Relaxed structures: Ba5V5O14

In Ba5V5O14, one Ba atom in 5 (9-fold site) was replaced by Ca, Y or Lu. All runs used one cell of 24 atoms, in which the atoms and the lattice relaxed.

Ca substituting for Ba (9-fold site) in Ba5V5O14 (P-3m1), 1 in 5, spin-polarized, relaxed in r2SCAN:
24
Lattice="5.7175 0 0 -2.8588 4.9515 0 0 0 12.0621" pbc="T T T"
Ba 0 0 0.005
O 0 3.301 0.09
V 2.859 1.651 1.621
O 1.442 0.832 2.283
O 4.276 0.832 2.283
O 2.859 3.287 2.283
Ba 0 3.301 2.825
V 0 0 3.513
O 0 1.547 4.841
O -1.519 4.178 4.841
O 1.519 4.178 4.841
Ba 2.859 1.651 5.193
V 0 0 6.091
Ca 0 3.301 6.442
O 1.311 0.757 7.276
O 4.407 0.757 7.276
O 2.859 3.438 7.276
V 0 0 8.595
Ba 2.859 1.651 9.181
O 0 1.658 9.837
O -1.423 4.123 9.837
O 1.423 4.123 9.837
V 0 3.301 10.454
O 2.859 1.651 11.993

Ca substituting for Ba (9-fold site) in Ba5V5O14 (P-3m1), 1 in 5, spin-polarized, relaxed in PBEsol (doubtful):
24
Lattice="5.6768 0 0 -2.8384 4.9162 0 0 0 11.7973" pbc="T T T"
O 0 3.277 0.101
V 2.838 1.639 1.608
O 1.417 0.818 2.288
O 4.26 0.818 2.288
O 2.838 3.28 2.288
Ba 0 3.277 2.744
V 0 0 3.484
O 0 1.551 4.764
O -1.496 4.141 4.764
O 1.496 4.141 4.764
Ba 2.838 1.639 5.042
V 0 0 5.972
Ca 0 3.277 6.351
O 1.327 0.766 7.093
O 4.35 0.766 7.093
O 2.838 3.384 7.093
V 0 0 8.356
Ba 2.838 1.639 9.014
O 0 1.628 9.556
O -1.428 4.102 9.556
O 1.428 4.102 9.556
V 0 3.277 10.192
O 2.838 1.639 11.707
Ba 0 0 11.796

Y substituting for Ba (9-fold site) in Ba5V5O14 (P-3m1), 1 in 5, spin-polarized, relaxed in PBEsol:
24
Lattice="5.6541 0 0 -2.8271 4.8966 0 0 0 11.8603" pbc="T T T"
Ba 0 0 -0.001
O 0 3.264 0.101
V 2.827 1.632 1.625
O 1.41 0.814 2.329
O 4.244 0.814 2.329
O 2.827 3.269 2.329
Ba 0 3.264 2.693
V 0 0 3.51
O 0 1.608 4.815
O -1.434 4.093 4.815
O 1.434 4.093 4.815
Ba 2.827 1.632 5.015
V 0 0 6.007
Y 0 3.264 6.279
O 1.337 0.772 7.126
O 4.318 0.772 7.126
O 2.827 3.353 7.126
V 0 0 8.413
Ba 2.827 1.632 9.067
O 0 1.617 9.613
O -1.427 4.088 9.613
O 1.427 4.088 9.613
V 0 3.264 10.249
O 2.827 1.632 11.785

Y substituting for Ba (9-fold site) in Ba5V5O14 (P-3m1), 1 in 5, spin-polarized, relaxed in r2SCAN (second run) (doubtful):
24
Lattice="5.7069 0 0 -2.8535 4.9423 0 0 0 12.1116" pbc="T T T"
Ba 0 0 0.012
O 0 3.295 0.082
V 2.853 1.647 1.624
O 1.429 0.825 2.327
O 4.278 0.825 2.327
O 2.853 3.292 2.327
Ba 0 3.295 2.744
V 0 0 3.533
O 0 1.614 4.905
O -1.455 4.135 4.905
O 1.455 4.135 4.905
Ba 2.853 1.647 5.147
V 0 0 6.144
Y 0 3.295 6.354
O 1.33 0.768 7.307
O 4.377 0.768 7.307
O 2.853 3.406 7.307
V 0 0 8.642
Ba 2.853 1.647 9.239
O 0 1.651 9.872
O -1.424 4.117 9.872
O 1.424 4.117 9.872
V 0 3.295 10.491
O 2.853 1.647 12.036

Lu substituting for Ba (9-fold site) in Ba5V5O14 (P-3m1), 1 in 5, spin-polarized, relaxed in r2SCAN (doubtful):
24
Lattice="5.7213 0 0 -2.8606 4.9548 0 0 0 12.0118" pbc="T T T"
Ba 0 0 -0.001
O 0 3.303 0.085
V 2.861 1.652 1.638
O 1.439 0.831 2.328
O 4.282 0.831 2.328
O 2.861 3.293 2.328
Ba 0 3.303 2.711
V 0 0 3.551
O 0 1.636 4.894
O -1.444 4.137 4.894
O 1.444 4.137 4.894
Ba 2.861 1.652 5.116
V 0 0 6.129
Lu 0 3.303 6.234
O 1.351 0.78 7.211
O 4.37 0.78 7.211
O 2.861 3.394 7.211
V 0 0 8.549
Ba 2.861 1.652 9.152
O 0 1.658 9.777
O -1.425 4.126 9.777
O 1.425 4.126 9.777
V 0 3.303 10.388
O 2.861 1.652 11.955

Lu substituting for Ba (9-fold site) in Ba5V5O14 (P-3m1), 1 in 5, spin-polarized, relaxed in PBEsol:
24
Lattice="5.6577 0 0 -2.8289 4.8997 0 0 0 11.8588" pbc="T T T"
O 0 3.266 0.095
V 2.829 1.633 1.631
O 1.41 0.814 2.335
O 4.247 0.814 2.335
O 2.829 3.271 2.335
Ba 0 3.266 2.672
V 0 0 3.51
O 0 1.617 4.826
O -1.428 4.091 4.826
O 1.428 4.091 4.826
Ba 2.829 1.633 5.028
V 0 0 6.033
Lu 0 3.266 6.188
O 1.338 0.773 7.127
O 4.32 0.773 7.127
O 2.829 3.355 7.127
V 0 0 8.414
Ba 2.829 1.633 9.063
O 0 1.616 9.616
O -1.43 4.092 9.616
O 1.43 4.092 9.616
V 0 3.266 10.241
O 2.829 1.633 11.791
Ba 0 0 11.855
